Relaxed structures: TaB2

In TaB2, one Ta atom in 18 was replaced by Lu or Re. All runs used one cell of 54 atoms, in which the atoms and the lattice relaxed.

TaB2 (P-3m1), relaxed in vdW-DF3-opt1 (Quantum ESPRESSO):
{"group": "P-3m1", "cell": {"a": 3.087, "c": 3.317}, "sites": [["B", "2d", "1/3", "2/3", 0.5008], ["Ta", "1a", 0, 0, 0]]}

TaB2 (P-3m1), relaxed in HSE06 (our DFT code):
{"group": "P-3m1", "cell": {"a": 3.084, "c": 3.304}, "sites": [["B", "2d", "1/3", "2/3", 0.501], ["Ta", "1a", 0, 0, 0]]}

Lu substituting for Ta in TaB2 (P-3m1), 1 in 18, relaxed in r2SCAN (our DFT code):
{"group": "R-3m", "cell": {"a": 9.279, "c": 19.951}, "sites": [["B", "18h", 0.1096, 0.5548, 0.5827], ["B", "18h", 0.1097, 0.5548, 0.7508], ["B", "18h", 0.1109, 0.2218, 0.5834], ["B", "18h", 0.111, 0.222, 0.4173], ["B", "18h", 0.111, 0.222, 0.7502], ["B", "18h", 0.1111, 0.2222, 0.25], ["Lu", "3a", 0, 0, 0], ["Ta", "3b", 0, 0, 0.5], ["Ta", "6c", 0, 0, 0.1676], ["Ta", "6c", 0, 0, 0.3337], ["Ta", "18f", 0, 0.3353, 0], ["Ta", "18g", 0, 0.3326, 0.5]]}

Lu substituting for Ta in TaB2 (P-3m1), 1 in 18, relaxed in PBEsol (our DFT code):
{"group": "R-3m", "cell": {"a": 9.266, "c": 19.807}, "sites": [["B", "18h", 0.1097, 0.5548, 0.5827], ["B", "18h", 0.1098, 0.5549, 0.7507], ["B", "18h", 0.1109, 0.2218, 0.5835], ["B", "18h", 0.111, 0.222, 0.7502], ["B", "18h", 0.111, 0.222, 0.4172], ["B", "18h", 0.1111, 0.2222, 0.25], ["Lu", "3a", 0, 0, 0], ["Ta", "3b", 0, 0, 0.5], ["Ta", "6c", 0, 0, 0.1674], ["Ta", "6c", 0, 0, 0.3336], ["Ta", "18f", 0, 0.335, 0], ["Ta", "18g", 0, 0.3326, 0.5]]}

Lu substituting for Ta in TaB2 (P-3m1), 1 in 18, relaxed in r2SCAN+SOC (our DFT code):
{"group": "R-3m", "cell": {"a": 9.274, "c": 19.95}, "sites": [["B", "18h", 0.1096, 0.5548, 0.5827], ["B", "18h", 0.1097, 0.5549, 0.7508], ["B", "18h", 0.1109, 0.2218, 0.5835], ["B", "18h", 0.111, 0.222, 0.4173], ["B", "18h", 0.111, 0.222, 0.7502], ["B", "18h", 0.1111, 0.2222, 0.25], ["Lu", "3a", 0, 0, 0], ["Ta", "3b", 0, 0, 0.5], ["Ta", "6c", 0, 0, 0.1676], ["Ta", "6c", 0, 0, 0.3336], ["Ta", "18f", 0, 0.3353, 0], ["Ta", "18g", 0, 0.3326, 0.5]]}

Lu substituting for Ta in TaB2 (P-3m1), 1 in 18, relaxed in HSE06 (our DFT code):
{"group": "R-3m", "cell": {"a": 9.268, "c": 19.909}, "sites": [["B", "18h", 0.1094, 0.5547, 0.5826], ["B", "18h", 0.1095, 0.5548, 0.7509], ["B", "18h", 0.1109, 0.2217, 0.5835], ["B", "18h", 0.111, 0.2219, 0.4173], ["B", "18h", 0.111, 0.222, 0.7502], ["B", "18h", 0.1111, 0.2222, 0.25], ["Lu", "3a", 0, 0, 0], ["Ta", "3b", 0, 0, 0.5], ["Ta", "6c", 0, 0, 0.1677], ["Ta", "6c", 0, 0, 0.3338], ["Ta", "18f", 0, 0.3354, 0], ["Ta", "18g", 0, 0.3325, 0.5]]}

Re substituting for Ta in TaB2 (P-3m1), 1 in 18, relaxed in r2SCAN (our DFT code):
{"group": "R-3m", "cell": {"a": 9.245, "c": 19.901}, "sites": [["B", "18h", 0.1095, 0.5548, 0.4165], ["B", "18h", 0.11, 0.22, 0.9165], ["B", "18h", 0.1101, 0.5551, 0.917], ["B", "18h", 0.1103, 0.2206, 0.0838], ["B", "18h", 0.1103, 0.5552, 0.2503], ["B", "18h", 0.111, 0.222, 0.4165], ["Re", "3a", 0, 0, 0], ["Ta", "3b", 0, 0, 0.5], ["Ta", "6c", 0, 0, 0.1701], ["Ta", "6c", 0, 0, 0.3321], ["Ta", "18f", 0, 0.3324, 0], ["Ta", "18g", 0, 0.3337, 0.5]]}

Re substituting for Ta in TaB2 (P-3m1), 1 in 18, relaxed in PBEsol (our DFT code):
{"group": "R-3m", "cell": {"a": 9.234, "c": 19.757}, "sites": [["B", "18h", 0.1098, 0.5549, 0.4165], ["B", "18h", 0.1102, 0.2204, 0.9166], ["B", "18h", 0.1104, 0.5552, 0.2503], ["B", "18h", 0.1104, 0.5552, 0.917], ["B", "18h", 0.1104, 0.2209, 0.0837], ["B", "18h", 0.111, 0.222, 0.4165], ["Re", "3a", 0, 0, 0], ["Ta", "3b", 0, 0, 0.5], ["Ta", "6c", 0, 0, 0.1693], ["Ta", "6c", 0, 0, 0.3325], ["Ta", "18f", 0, 0.3326, 0], ["Ta", "18g", 0, 0.3337, 0.5]]}

Re substituting for Ta in TaB2 (P-3m1), 1 in 18, relaxed in vdW-DF3-opt1 (Quantum ESPRESSO):
{"group": "R-3m", "cell": {"a": 9.245, "c": 19.921}, "sites": [["B", "18h", 0.1097, 0.5548, 0.4165], ["B", "18h", 0.1101, 0.2203, 0.9165], ["B", "18h", 0.1103, 0.5551, 0.917], ["B", "18h", 0.1104, 0.2208, 0.0838], ["B", "18h", 0.1104, 0.5552, 0.2503], ["B", "18h", 0.111, 0.222, 0.4165], ["Re", "3a", 0, 0, 0], ["Ta", "3b", 0, 0, 0.5], ["Ta", "6c", 0, 0, 0.1696], ["Ta", "6c", 0, 0, 0.3323], ["Ta", "18f", 0, 0.3324, 0], ["Ta", "18g", 0, 0.3337, 0.5]]}

Re substituting for Ta in TaB2 (P-3m1), 1 in 18, relaxed in r2SCAN+SOC (our DFT code):
{"group": "R-3m", "cell": {"a": 9.241, "c": 19.903}, "sites": [["B", "18h", 0.1094, 0.5547, 0.4165], ["B", "18h", 0.11, 0.22, 0.9165], ["B", "18h", 0.11, 0.555, 0.9171], ["B", "18h", 0.1103, 0.2205, 0.0839], ["B", "18h", 0.1104, 0.5552, 0.2504], ["B", "18h", 0.111, 0.2219, 0.4165], ["Re", "3a", 0, 0, 0], ["Ta", "3b", 0, 0, 0.5], ["Ta", "6c", 0, 0, 0.1703], ["Ta", "6c", 0, 0, 0.332], ["Ta", "18f", 0, 0.3323, 0], ["Ta", "18g", 0, 0.3337, 0.5]]}

Re substituting for Ta in TaB2 (P-3m1), 1 in 18, relaxed in HSE06 (our DFT code):
{"group": "R-3m", "cell": {"a": 9.233, "c": 19.852}, "sites": [["B", "18h", 0.1094, 0.5547, 0.4164], ["B", "18h", 0.1099, 0.2199, 0.9165], ["B", "18h", 0.1101, 0.555, 0.917], ["B", "18h", 0.1102, 0.2204, 0.0838], ["B", "18h", 0.1103, 0.5551, 0.2504], ["B", "18h", 0.111, 0.222, 0.4164], ["Re", "3a", 0, 0, 0], ["Ta", "3b", 0, 0, 0.5], ["Ta", "6c", 0, 0, 0.1703], ["Ta", "6c", 0, 0, 0.3319], ["Ta", "18f", 0, 0.3324, 0], ["Ta", "18g", 0, 0.3336, 0.5]]}
